Relaxed structures: SrMgF4

In SrMgF4, every Mg atom was replaced by Zn or Hg. Each began in the structure of SrMgF4, and the atoms and the lattice relaxed within its symmetry.

SrMgF4 (Cmcm), unstable to distortion according to a learned potential, relaxed in HSE06 (VASP):
{"group": "Cmcm", "cell": {"a": 4.038, "b": 14.815, "c": 5.54}, "sites": [["F", "4a", 0, 0, 0], ["F", "4c", 0, 0.3997, 0.25], ["F", "8f", 0, 0.1859, 0.5027], ["Mg", "4c", 0, 0.0887, 0.75], ["Sr", "4c", 0, 0.3324, 0.75]]}

SrMgF4 (Cmcm), unstable to distortion according to a learned potential, relaxed in PBEsol (Quantum ESPRESSO):
{"group": "Cmcm", "cell": {"a": 4.023, "b": 14.776, "c": 5.504}, "sites": [["F", "4a", 0, 0, 0], ["F", "4c", 0, 0.3971, 0.25], ["F", "8f", 0, 0.1872, 0.5005], ["Mg", "4c", 0, 0.0894, 0.75], ["Sr", "4c", 0, 0.3309, 0.75]]}

SrMgF4 (Cmcm), unstable to distortion according to a learned potential, relaxed in r2SCAN (VASP):
{"group": "Cmcm", "cell": {"a": 4.026, "b": 14.484, "c": 5.51}, "sites": [["F", "4a", 0, 0, 0], ["F", "4c", 0, 0.4014, 0.25], ["F", "8f", 0, 0.1874, 0.502], ["Mg", "4c", 0, 0.0907, 0.75], ["Sr", "4c", 0, 0.3377, 0.75]]}

SrZnF4 (Cmcm), unstable to distortion according to a learned potential, relaxed in PBEsol (Quantum ESPRESSO):
{"group": "Cmcm", "cell": {"a": 4.092, "b": 15.092, "c": 5.51}, "sites": [["F", "4a", 0, 0, 0], ["F", "4c", 0, 0.3904, 0.25], ["F", "8f", 0, 0.1893, 0.0049], ["Sr", "4c", 0, 0.3275, 0.75], ["Zn", "4c", 0, 0.0911, 0.75]]}

SrHgF4 (Cmcm), unstable to distortion according to a learned potential, relaxed in PBEsol (Quantum ESPRESSO):
{"group": "Cmcm", "cell": {"a": 4.132, "b": 17.601, "c": 5.983}, "sites": [["F", "4a", 0, 0, 0], ["F", "4c", 0, 0.3536, 0.25], ["F", "8f", 0, 0.1928, 0.0249], ["Hg", "4c", 0, 0.091, 0.75], ["Sr", "4c", 0, 0.295, 0.75]]}
